Ti4Ag5Au (Amm2)

This crystal was built from Ti2Au3 (I4/mmm) by replacing 83.3% of the Au by Ag in an ordered pattern.

r2SCAN: meta-GGA DFT (VASP), gave the structure
PBEsol: plane-wave DFT (VASP), relaxed for itself
MACE-MPA-0: machine-learned potential, relaxed for itself

Computing times, on virtual CPUs of a shared Intel Xeon server
Method | k-points | One run
r2SCAN (VASP) | 7×7×7 | not given
r2SCAN (GPAW) | 7×7×7 | 25 min on 8 CPUs
PBEsol (VASP) | 7×7×7 | not given
MACE-MPA-0 | n/a | under 1 s on 1 CPU
PBEsol+DMFT (w2dynamics) | 8×8×8 | not given
One run is the wall time to compute the 10-atom cell from scratch, at fixed geometry with those k-points, plus any analysis of its bands, orbitals and charges, which differs between methods. DMFT's k-points and times are for primitive cells, which can have fewer atoms, and one run covers its bands and all the iterations of its loop.

A machine-learned potential finds that this structure, once disturbed, distorts and gains at least 26 meV per atom. r2SCAN tends to overstate a metal's moments. The density of states is a broadened average over interpolated bands, and can be 20% or more from the value at the Fermi level itself. The spins were started parallel, and another order may lie lower.

Property | r2SCAN | PBEsol | MACE-MPA-0
Formation energy (eV/atom) | −0.018 | −0.026 | 0.013
Spin moment per atom (μB) | 0.41 | 0.21 | n/a
Volume per atom (Å³) | 17.16 | 16.57 | 17.45
Density of states within 0.4 eV of E_F (states/eV per atom) | 0.67 | 0.98 | n/a

It has no band gap in r2SCAN, and the states at the Fermi level are mainly Ti d. The force field EAM has no result, as its cell changes shape by over a third as it relaxes. Dynamical mean-field theory (PBEsol+DMFT in w2dynamics; U = 3.7 eV and J = 0.57 eV on Ti d) describes the paramagnet at 600 K. Such results depend on U and J. The paramagnet is a Fermi liquid. It has a mass enhancement of 1.6 and no large unscreened d moment.

At 0 K, MACE-MPA-0 finds it unstable, with imaginary vibration at the zone centre (down to 33i cm⁻¹).

The crystal is orthorhombic (Amm2). Its primitive cell in extended XYZ format, in Å:
10
Lattice="-3.404 3.404 0 -3.4035 -3.4035 0 1.7017 1.7017 7.4049" pbc="T T T"
Ti 0 0 5.906
Ti -3.404 0 5.897
Ti -1.702 1.702 1.45
Ti -1.702 -1.702 1.522
Ag 0 0 0.031
Ag -1.702 1.702 7.391
Ag 0 0 2.956
Ag -3.404 0 2.948
Ag -1.702 1.702 4.426
Au -1.702 -1.702 4.498